Relaxed structures: TiPd2

In TiPd2, one Pd atom in 18 was replaced by Sn or Sb. All runs used one cell of 27 atoms, in which the atoms and the lattice relaxed.

Sn substituting for Pd in TiPd2 (I4/mmm), 1 in 18, relaxed in r2SCAN:
{"group": "I4mm", "cell": {"a": 9.831, "c": 8.628}, "sites": [["Pd", "2a", 0, 0, 0.3195], ["Pd", "8c", 0.1606, 0.1606, 0.8201], ["Pd", "8c", 0.1695, 0.1695, 0.5026], ["Pd", "8d", 0, 0.3249, 0.015], ["Pd", "8d", 0, 0.3413, 0.3304], ["Sn", "2a", 0, 0, 0.9963], ["Ti", "2a", 0, 0, 0.6407], ["Ti", "8c", 0.1737, 0.1737, 0.18], ["Ti", "8d", 0, 0.3354, 0.6627]]}

Sn substituting for Pd in TiPd2 (I4/mmm), 1 in 18, relaxed in PBEsol:
{"group": "I4mm", "cell": {"a": 9.774, "c": 8.55}, "sites": [["Pd", "2a", 0, 0, 0.3209], ["Pd", "8c", 0.1604, 0.1604, 0.8203], ["Pd", "8c", 0.1699, 0.1699, 0.5021], ["Pd", "8d", 0, 0.3249, 0.0145], ["Pd", "8d", 0, 0.3416, 0.3307], ["Sn", "2a", 0, 0, 0.9975], ["Ti", "2a", 0, 0, 0.6404], ["Ti", "8c", 0.1738, 0.1738, 0.1799], ["Ti", "8d", 0, 0.3354, 0.6628]]}

Sn substituting for Pd in TiPd2 (I4/mmm), 1 in 18, relaxed in r2SCAN+SOC:
{"group": "I4mm", "cell": {"a": 9.83, "c": 8.627}, "sites": [["Pd", "2a", 0, 0, 0.3195], ["Pd", "8c", 0.1606, 0.1606, 0.82], ["Pd", "8c", 0.1694, 0.1694, 0.5025], ["Pd", "8d", 0, 0.3247, 0.0152], ["Pd", "8d", 0, 0.3416, 0.3305], ["Sn", "2a", 0, 0, 0.9964], ["Ti", "2a", 0, 0, 0.6407], ["Ti", "8c", 0.1737, 0.1737, 0.18], ["Ti", "8d", 0, 0.3355, 0.6626]]}

Sb substituting for Pd in TiPd2 (I4/mmm), 1 in 18, relaxed in r2SCAN:
{"group": "I4mm", "cell": {"a": 9.854, "c": 8.598}, "sites": [["Pd", "2a", 0, 0, 0.3243], ["Pd", "8c", 0.1605, 0.1605, 0.8224], ["Pd", "8c", 0.1699, 0.1699, 0.5039], ["Pd", "8d", 0, 0.3297, 0.0127], ["Pd", "8d", 0, 0.3375, 0.3286], ["Sb", "2a", 0, 0, 0.9987], ["Ti", "2a", 0, 0, 0.6401], ["Ti", "8c", 0.1745, 0.1745, 0.1787], ["Ti", "8d", 0, 0.3358, 0.6629]]}

Sb substituting for Pd in TiPd2 (I4/mmm), 1 in 18, relaxed in PBEsol:
{"group": "I4mm", "cell": {"a": 9.795, "c": 8.523}, "sites": [["Pd", "2a", 0, 0, 0.325], ["Pd", "8c", 0.1599, 0.1599, 0.8225], ["Pd", "8c", 0.1704, 0.1704, 0.5032], ["Pd", "8d", 0, 0.3292, 0.0123], ["Pd", "8d", 0, 0.338, 0.3291], ["Sb", "2a", 0, 0, 0.9994], ["Ti", "2a", 0, 0, 0.6396], ["Ti", "8c", 0.1745, 0.1745, 0.1787], ["Ti", "8d", 0, 0.3358, 0.6632]]}

Sb substituting for Pd in TiPd2 (I4/mmm), 1 in 18, relaxed in r2SCAN+SOC:
{"group": "I4mm", "cell": {"a": 9.852, "c": 8.599}, "sites": [["Pd", "2a", 0, 0, 0.3242], ["Pd", "8c", 0.1604, 0.1604, 0.8221], ["Pd", "8c", 0.17, 0.17, 0.5036], ["Pd", "8d", 0, 0.3293, 0.013], ["Pd", "8d", 0, 0.338, 0.3288], ["Sb", "2a", 0, 0, 0.9986], ["Ti", "2a", 0, 0, 0.6399], ["Ti", "8c", 0.1744, 0.1744, 0.179], ["Ti", "8d", 0, 0.3359, 0.6629]]}
